Computed properties of Fe6InSb (P4/mmm)

This crystal was derived from Ni6InSb (P4/mmm) by replacing Ni by Fe.

r2SCAN: meta-GGA DFT (our DFT code), gave the structure
HSE06: hybrid DFT (our DFT code), at the r2SCAN geometry
PBEsol: plane-wave DFT (our DFT code), relaxed for itself

Computing times, on virtual CPUs of a shared AMD EPYC server
Method | k-points | One run
r2SCAN (our DFT code) | 11×11×5 | 2.5 min on 1 CPU
r2SCAN (VASP) | 11×11×5 | not given
PBEsol (our DFT code) | 11×11×5 | 85 s on 1 CPU
SCAN+rVV10 (VASP) | 11×11×5 | not given
HSE06 (our DFT code) | 9×9×4 | 75 s on 12 CPUs
HSE12s (our DFT code) | 9×9×4 | 1.8 min on 12 CPUs
PBEsol+DMFT (w2dynamics) | 12×12×6 | not given
One run is the wall time to compute the 8-atom cell from scratch, at fixed geometry with those k-points, plus any analysis of its bands, orbitals and charges, which differs between methods. DMFT's k-points and times are for primitive cells, which can have fewer atoms, and one run covers its bands and all the iterations of its loop.

r2SCAN tends to overstate a metal's moments. HSE06 tends to make a metal's bands too wide and its moments too large, so a GGA is often nearer to measurement. The density of states is a broadened average over interpolated bands, and can be 20% or more from the value at the Fermi level itself. Bulk Fe6InSb was computed with parallel spins. At its relaxed geometry under PBEsol, the lower of two antiparallel starts ends about 70 meV per magnetic atom higher, and no other order was tried. That test may not hold for r2SCAN, which finds much larger moments.

The crystal is tetragonal (P4/mmm). Its primitive cell in POSCAR format:
Fe6InSb
1.0
3.8301 0 0
0 3.8301 0
0 0 7.6576
Fe In Sb
6 1 1
Direct
0 0 0
0 0 0.5
0 0.5 0.2501
0 0.5 0.7499
0.5 0 0.2501
0.5 0 0.7499
0.5 0.5 0
0.5 0.5 0.5

Formation energy (eV/atom): r2SCAN gives 0.110, PBEsol gives 0.141
Spin moment per atom (μB): r2SCAN gives 2.01, HSE06 gives 2.15, PBEsol gives 1.65
Volume per atom (Å³): r2SCAN gives 14.04, PBEsol gives 13.10
Density of states at E_F (states/eV per atom): r2SCAN gives 0.41, HSE06 gives 0.31, PBEsol gives 0.91
Highest phonon at Γ (cm⁻¹): PBEsol gives 266

It has no band gap in r2SCAN, and the states at the Fermi level are mainly Fe d. It has none in HSE06 or HSE12s either. Dynamical mean-field theory (PBEsol+DMFT in w2dynamics; U = 6.6 eV and J = 0.82 eV on Fe d; a static U of 2 eV on Sb p) describes the paramagnet at 600 K. Such results depend on U and J, and some true Mott insulators stay metals. The paramagnet is a bad metal, in which d electrons of Fe scatter too strongly to form quasiparticles, so it has no mass enhancement. It has unscreened d moments of up to 2.1 μB.

At 0 K, PBEsol finds no imaginary vibration at the zone centre. In r2SCAN it is unstable against its elements.